Relaxed structures: Te

Biaxial strain was applied to pure Te in the (0001) plane. Positive strain is tensile. The atoms and the rest of the lattice relaxed, so that the only stress is the imposed one.

Te (P3121), -0.5% biaxial strain in the (0001) plane, relaxed in PBE (VASP):
{"group": "P3_121", "cell": {"a": 4.492, "c": 5.974}, "sites": [["Te", "3a", 0, 0.2701, "2/3"]]}

Te (P3121), +0.5% biaxial strain in the (0001) plane, relaxed in PBE (VASP):
{"group": "P3_121", "cell": {"a": 4.538, "c": 5.937}, "sites": [["Te", "3a", 0, 0.2677, "2/3"]]}

Te (P3121), +1% biaxial strain in the (0001) plane, other dimensions held, relaxed in PBE (VASP):
{"group": "P3_121", "cell": {"a": 4.56, "c": 5.956}, "sites": [["Te", "3a", 0, 0.2651, "2/3"]]}
